Relaxed structures: RbAlSi

In RbAlSi, every Rb atom was replaced by Na or Cs. Each began in the structure of RbAlSi, and the atoms and the lattice relaxed within its symmetry.

RbAlSi (P-6m2), relaxed in PBEsol (VASP):
{"group": "P-6m2", "cell": {"a": 4.24, "c": 5.725}, "sites": [["Al", "1b", 0, 0, 0.5], ["Rb", "1e", "2/3", "1/3", 0], ["Si", "1d", "1/3", "2/3", 0.5]]}

RbAlSi (P-6m2), relaxed in WC (GPAW):
{"group": "P-6m2", "cell": {"a": 4.239, "c": 5.734}, "sites": [["Al", "1b", 0, 0, 0.5], ["Rb", "1e", "2/3", "1/3", 0], ["Si", "1d", "1/3", "2/3", 0.5]]}

RbAlSi (P-6m2), relaxed in rSCAN (GPAW):
{"group": "P-6m2", "cell": {"a": 4.243, "c": 5.835}, "sites": [["Al", "1b", 0, 0, 0.5], ["Rb", "1e", "2/3", "1/3", 0], ["Si", "1d", "1/3", "2/3", 0.5]]}

RbAlSi (P-6m2), relaxed in AM05 (SIESTA):
{"group": "P-6m2", "cell": {"a": 4.258, "c": 5.748}, "sites": [["Al", "1b", 0, 0, 0.5], ["Rb", "1e", "2/3", "1/3", 0], ["Si", "1d", "1/3", "2/3", 0.5]]}

NaAlSi (P-6m2), relaxed in r2SCAN (VASP):
{"group": "P-6m2", "cell": {"a": 4.167, "c": 4.776}, "sites": [["Al", "1b", 0, 0, 0.5], ["Na", "1e", "2/3", "1/3", 0], ["Si", "1d", "1/3", "2/3", 0.5]]}

NaAlSi (P-6m2), relaxed in PBEsol (VASP):
{"group": "P-6m2", "cell": {"a": 4.177, "c": 4.651}, "sites": [["Al", "1b", 0, 0, 0.5], ["Na", "1e", "2/3", "1/3", 0], ["Si", "1d", "1/3", "2/3", 0.5]]}

NaAlSi (P-6m2), relaxed in WC (GPAW):
{"group": "P-6m2", "cell": {"a": 4.177, "c": 4.696}, "sites": [["Al", "1b", 0, 0, 0.5], ["Na", "1e", "2/3", "1/3", 0], ["Si", "1d", "1/3", "2/3", 0.5]]}

NaAlSi (P-6m2), relaxed in rSCAN (GPAW):
{"group": "P-6m2", "cell": {"a": 4.168, "c": 4.801}, "sites": [["Al", "1b", 0, 0, 0.5], ["Na", "1e", "2/3", "1/3", 0], ["Si", "1d", "1/3", "2/3", 0.5]]}

NaAlSi (P-6m2), relaxed in AM05 (SIESTA):
{"group": "P-6m2", "cell": {"a": 4.189, "c": 4.677}, "sites": [["Al", "1b", 0, 0, 0.5], ["Na", "1e", "2/3", "1/3", 0], ["Si", "1d", "1/3", "2/3", 0.5]]}

CsAlSi (P-6m2), relaxed in PBEsol (VASP):
{"group": "P-6m2", "cell": {"a": 4.25, "c": 6.078}, "sites": [["Al", "1b", 0, 0, 0.5], ["Cs", "1e", "2/3", "1/3", 0], ["Si", "1d", "1/3", "2/3", 0.5]]}

CsAlSi (P-6m2), relaxed in WC (GPAW):
{"group": "P-6m2", "cell": {"a": 4.249, "c": 6.082}, "sites": [["Al", "1b", 0, 0, 0.5], ["Cs", "1e", "2/3", "1/3", 0], ["Si", "1d", "1/3", "2/3", 0.5]]}

CsAlSi (P-6m2), relaxed in rSCAN (GPAW):
{"group": "P-6m2", "cell": {"a": 4.255, "c": 6.251}, "sites": [["Al", "1b", 0, 0, 0.5], ["Cs", "1e", "2/3", "1/3", 0], ["Si", "1d", "1/3", "2/3", 0.5]]}

CsAlSi (P-6m2), relaxed in AM05 (SIESTA):
{"group": "P-6m2", "cell": {"a": 4.273, "c": 6.096}, "sites": [["Al", "1b", 0, 0, 0.5], ["Cs", "1e", "2/3", "1/3", 0], ["Si", "1d", "1/3", "2/3", 0.5]]}

CsAlSi (P-6m2), held on the lattice of RbAlSi, relaxed in r2SCAN (VASP):
{"group": "P-6m2", "cell": {"a": 4.245, "c": 5.839}, "sites": [["Al", "1b", 0, 0, 0.5], ["Cs", "1e", "2/3", "1/3", 0], ["Si", "1d", "1/3", "2/3", 0.5]]}

CsAlSi (P-6m2), held on the lattice of RbAlSi, relaxed in PBEsol (VASP):
{"group": "P-6m2", "cell": {"a": 4.24, "c": 5.725}, "sites": [["Al", "1b", 0, 0, 0.5], ["Cs", "1e", "2/3", "1/3", 0], ["Si", "1d", "1/3", "2/3", 0.5]]}

CsAlSi (P-6m2), held on the lattice of RbAlSi, relaxed in WC (GPAW):
{"group": "P-6m2", "cell": {"a": 4.239, "c": 5.733}, "sites": [["Al", "1b", 0, 0, 0.5], ["Cs", "1e", "2/3", "1/3", 0], ["Si", "1d", "1/3", "2/3", 0.5]]}

CsAlSi (P-6m2), held on the lattice of RbAlSi, relaxed in rSCAN (GPAW):
{"group": "P-6m2", "cell": {"a": 4.243, "c": 5.835}, "sites": [["Al", "1b", 0, 0, 0.5], ["Cs", "1e", "2/3", "1/3", 0], ["Si", "1d", "1/3", "2/3", 0.5]]}

CsAlSi (P-6m2), held on the lattice of RbAlSi, relaxed in AM05 (SIESTA):
{"group": "P-6m2", "cell": {"a": 4.258, "c": 5.748}, "sites": [["Al", "1b", 0, 0, 0.5], ["Cs", "1e", "2/3", "1/3", 0], ["Si", "1d", "1/3", "2/3", 0.5]]}
